Relaxed structures: BC2N

In BC2N, a fraction x of the N atoms was replaced by P. Every composition used one cell of 12 atoms with 3 of these sites, and the atoms and the lattice relaxed.

BC2N (Pmm2), relaxed in PBEsol:
{"group": "Pmm2", "cell": {"a": 2.523, "b": 2.549, "c": 3.625}, "sites": [["B", "1c", 0.5, 0, 0.124], ["C", "1b", 0, 0.5, 0.6313], ["C", "1d", 0.5, 0.5, 0.8651], ["N", "1a", 0, 0, 0.3806]]}
